Relaxed structures: Rh2Cu3

In Rh2Cu3, a fraction x of the Rh atoms was replaced by Ag. Every composition used one cell of 10 atoms with 4 of these sites, and the atoms and the lattice relaxed.

Rh2Cu3 (C2/m), relaxed in PBEsol:
{"group": "C2/m", "cell": {"a": 4.54, "b": 2.62, "c": 10.537, "beta": 98.22}, "sites": [["Cu", "2a", 0, 0, 0], ["Cu", "4i", 0.1029, 0.5, 0.8088], ["Rh", "4i", 0.2012, 0, 0.6044]]}

Rh2Cu3 (C2/m), relaxed in r2SCAN:
{"group": "C2/m", "cell": {"a": 4.56, "b": 2.632, "c": 10.582, "beta": 98.23}, "sites": [["Cu", "2a", 0, 0, 0], ["Cu", "4i", 0.1031, 0.5, 0.8092], ["Rh", "4i", 0.2014, 0, 0.6047]]}

Rh2Cu3 (C2/m), relaxed in HSE06:
{"group": "C2/m", "cell": {"a": 4.565, "b": 2.636, "c": 10.708, "beta": 98.12}, "sites": [["Cu", "2a", 0, 0, 0], ["Cu", "4i", 0.1018, 0.5, 0.806], ["Rh", "4i", 0.2007, 0, 0.6017]]}

AgRhCu3 (P2/m), relaxed in r2SCAN:
{"group": "P2/m", "cell": {"a": 4.734, "b": 2.638, "c": 10.776, "beta": 100.07}, "sites": [["Ag", "2m", 0.1877, 0, 0.6133], ["Cu", "1a", 0, 0, 0], ["Cu", "1e", 0.5, 0.5, 0], ["Cu", "2m", 0.3927, 0, 0.1873], ["Cu", "2n", 0.0953, 0.5, 0.8172], ["Rh", "2n", 0.3164, 0.5, 0.389]]}

AgRhCu3 (P2/m), relaxed in HSE06:
{"group": "P2/m", "cell": {"a": 4.785, "b": 2.648, "c": 10.908, "beta": 100.35}, "sites": [["Ag", "2m", 0.1831, 0, 0.6126], ["Cu", "1a", 0, 0, 0], ["Cu", "1e", 0.5, 0.5, 0], ["Cu", "2m", 0.3936, 0, 0.1911], ["Cu", "2n", 0.0922, 0.5, 0.8148], ["Rh", "2n", 0.3227, 0.5, 0.3934]]}

Ag2Cu3 (C2/m), relaxed in PBEsol:
{"group": "C2/m", "cell": {"a": 4.692, "b": 2.716, "c": 10.834, "beta": 98.22}, "sites": [["Ag", "4i", 0.2047, 0, 0.6147], ["Cu", "2a", 0, 0, 0], ["Cu", "4i", 0.1063, 0.5, 0.8195]]}
